Relaxed structures: CaO

Films of CaO with (110) faces were cut to different thicknesses. Each has the bulk's composition, and bare surfaces. The in-plane lattice was held at the bulk's, and all atoms relaxed.

The (110) surface of CaO (Fm-3m), 3.4 Å film, relaxed in PBE (Quantum ESPRESSO):
4
Lattice="4.8315 0 0 0 3.4164 0 0 0 14.7109" pbc="T T F"
O 0 1.708 6.722
Ca 2.416 1.708 6.667
Ca 0 0 8.044
O 2.416 0 7.989

The (110) surface of CaO (Fm-3m), 5.1 Å film, relaxed in PBE (Quantum ESPRESSO):
6
Lattice="4.8315 0 0 0 3.4164 0 0 0 16.4218" pbc="T T F"
O 0 1.708 6.613
Ca 2.416 1.708 6.602
Ca 0 0 8.211
O 2.416 0 8.211
O 0 1.708 9.809
Ca 2.416 1.708 9.819

The (110) surface of CaO (Fm-3m), 6.8 Å film, relaxed in PBE (Quantum ESPRESSO):
8
Lattice="4.8315 0 0 0 3.4164 0 0 0 18.1327" pbc="T T F"
Ca 2.416 1.708 6.62
O 0 1.708 6.664
Ca 0 0 8.114
O 2.416 0 8.078
Ca 2.416 1.708 10.019
O 0 1.708 10.055
Ca 0 0 11.512
O 2.416 0 11.469

The (110) surface of CaO (Fm-3m), 8.6 Å film, relaxed in PBE (Quantum ESPRESSO):
10
Lattice="4.8315 0 0 0 3.4164 0 0 0 19.8436" pbc="T T F"
O 0 1.708 6.64
Ca 2.416 1.708 6.619
O 2.416 0 8.144
Ca 0 0 8.151
O 0 1.708 9.922
Ca 2.416 1.708 9.922
Ca 0 0 11.693
O 2.416 0 11.699
O 0 1.708 13.204
Ca 2.416 1.708 13.225
